Relaxed structures: Ti4GaS8

Films of Ti4GaS8 with (001) faces were cut to different thicknesses. Each has the bulk's composition, and bare surfaces. The in-plane lattice was held at the bulk's, and all atoms relaxed.

Ti4GaS8 (F-43m), relaxed in r2SCAN (VASP):
{"group": "F-43m", "cell": {"a": 9.969}, "sites": [["Ga", "4a", 0, 0, 0], ["S", "16e", 0.1245, 0.1245, 0.6245], ["S", "16e", 0.1324, 0.1324, 0.1324], ["Ti", "16e", 0.1134, 0.1134, 0.3866]]}

Ti4GaS8 (F-43m), relaxed in PBEsol (Quantum ESPRESSO):
{"group": "F-43m", "cell": {"a": 9.838}, "sites": [["Ga", "4a", 0, 0, 0], ["S", "16e", 0.1269, 0.1269, 0.6269], ["S", "16e", 0.1334, 0.1334, 0.1334], ["Ti", "16e", 0.1124, 0.1124, 0.3876]]}

The (001) surface of Ti4GaS8 (F-43m), 4.9 Å film, relaxed in r2SCAN (VASP):
13
Lattice="7.0491 0 0 0 7.0491 0 0 0 15.621" pbc="T T F"
S 0 1.643 6.432
S 3.525 1.63 6.449
S 0 5.406 6.432
S 3.525 5.419 6.449
Ti 1.736 0 6.873
Ti 5.314 0 6.873
Ga 3.525 3.525 7.811
Ti 0 1.736 8.748
Ti 0 5.314 8.748
S 1.643 0 9.189
S 5.406 0 9.189
S 1.63 3.525 9.172
S 5.419 3.525 9.172

The (001) surface of Ti4GaS8 (F-43m), 4.9 Å film, relaxed in PBEsol (Quantum ESPRESSO):
13
Lattice="6.9569 0 0 0 6.9569 0 0 0 15.621" pbc="T T F"
S 0 1.664 6.436
S 0 5.293 6.436
S 3.478 1.596 6.451
S 3.478 5.361 6.451
Ti 1.69 0 6.881
Ti 5.267 0 6.881
Ga 3.478 3.478 7.811
Ti 0 1.69 8.74
Ti 0 5.267 8.74
S 1.664 0 9.185
S 5.293 0 9.185
S 1.596 3.478 9.17
S 5.361 3.478 9.17

The (001) surface of Ti4GaS8 (F-43m), 9.8 Å film, relaxed in r2SCAN (VASP):
26
Lattice="7.0491 0 0 0 7.0491 0 0 0 20.5395" pbc="T T F"
S 3.525 1.562 6.309
S 3.525 5.487 6.309
S 0 1.652 6.636
S 0 5.397 6.636
Ti 1.673 0 6.981
Ti 5.376 0 6.981
Ga 3.525 3.525 7.47
S 1.715 3.525 8.979
S 5.334 3.525 8.979
Ti 0 1.785 9.125
Ti 0 5.264 9.125
S 1.72 0 9.217
S 5.329 0 9.217
S 3.525 1.805 11.323
S 3.525 5.244 11.323
Ti 1.74 3.525 11.415
Ti 5.309 3.525 11.415
S 0 1.809 11.561
S 0 5.24 11.561
Ga 0 0 13.07
Ti 3.525 1.852 13.559
Ti 3.525 5.198 13.559
S 1.873 3.525 13.903
S 5.176 3.525 13.903
S 1.963 0 14.23
S 5.086 0 14.23

The (001) surface of Ti4GaS8 (F-43m), 9.8 Å film, relaxed in PBEsol (Quantum ESPRESSO):
26
Lattice="6.9569 0 0 0 6.9569 0 0 0 20.5395" pbc="T T F"
S 3.478 1.512 6.318
S 3.478 5.445 6.318
S 0 1.654 6.697
S 0 5.303 6.697
Ti 1.642 0 7.054
Ti 5.315 0 7.054
Ga 3.478 3.478 7.45
S 1.697 3.478 8.977
S 5.26 3.478 8.977
Ti 0 1.761 9.162
Ti 0 5.196 9.162
S 1.719 0 9.28
S 5.238 0 9.28
S 3.478 1.76 11.259
S 3.478 5.197 11.259
Ti 1.718 3.478 11.378
Ti 5.239 3.478 11.378
S 0 1.782 11.562
S 0 5.175 11.562
Ga 0 0 13.089
Ti 3.478 1.837 13.486
Ti 3.478 5.12 13.486
S 1.825 3.478 13.842
S 5.132 3.478 13.842
S 1.967 0 14.221
S 4.99 0 14.221

The (001) surface of Ti4GaS8 (F-43m), 14.8 Å film, relaxed in r2SCAN (VASP):
39
Lattice="7.0491 0 0 0 7.0491 0 0 0 25.458" pbc="T T F"
S 3.525 1.589 6.304
S 3.525 5.46 6.304
S 0 1.657 6.523
S 0 5.393 6.523
Ti 1.683 0 6.877
Ti 5.366 0 6.877
Ga 3.525 3.525 7.536
Ti 0 1.698 8.948
Ti 0 5.351 8.948
S 1.705 3.525 9.015
S 5.344 3.525 9.015
S 1.729 0 9.148
S 5.321 0 9.148
S 0 1.885 11.433
S 0 5.164 11.433
S 3.525 1.765 11.519
S 3.525 5.284 11.519
Ti 1.931 3.525 11.559
Ti 5.118 3.525 11.559
Ga 0 0 12.729
Ti 3.525 1.931 13.899
S 1.765 3.525 13.939
S 5.284 3.525 13.939
Ti 3.525 5.118 13.899
S 1.885 0 14.025
S 5.164 0 14.025
S 0 1.729 16.31
S 0 5.321 16.31
S 3.525 1.705 16.443
S 3.525 5.344 16.443
Ti 1.698 0 16.51
Ti 5.351 0 16.51
Ga 3.525 3.525 17.922
Ti 0 1.683 18.581
Ti 0 5.366 18.581
S 1.657 0 18.935
S 5.393 0 18.935
S 1.589 3.525 19.154
S 5.46 3.525 19.154

The (001) surface of Ti4GaS8 (F-43m), 14.8 Å film, relaxed in PBEsol (Quantum ESPRESSO):
39
Lattice="6.9569 0 0 0 6.9569 0 0 0 25.458" pbc="T T F"
S 3.478 1.544 6.355
S 3.478 5.413 6.355
S 0 1.663 6.623
S 0 5.294 6.623
Ti 1.65 0 6.983
Ti 5.307 0 6.983
Ga 3.478 3.478 7.567
Ti 0 1.684 9.029
Ti 0 5.273 9.029
S 1.69 3.478 9.068
S 5.267 3.478 9.068
S 1.732 0 9.237
S 5.225 0 9.237
S 3.478 1.705 11.515
S 0 1.88 11.462
S 0 5.077 11.462
S 3.478 5.252 11.515
Ti 1.926 3.478 11.58
Ti 5.031 3.478 11.58
Ga 0 0 12.729
Ti 3.478 1.926 13.878
S 1.705 3.478 13.943
S 5.252 3.478 13.943
Ti 3.478 5.031 13.878
S 1.88 0 13.996
S 5.077 0 13.996
S 0 1.732 16.221
S 0 5.225 16.221
Ti 1.684 0 16.429
Ti 5.273 0 16.429
S 3.478 1.69 16.39
S 3.478 5.267 16.39
Ga 3.478 3.478 17.891
Ti 0 1.65 18.475
Ti 0 5.307 18.475
S 1.663 0 18.835
S 5.294 0 18.835
S 1.544 3.478 19.103
S 5.413 3.478 19.103
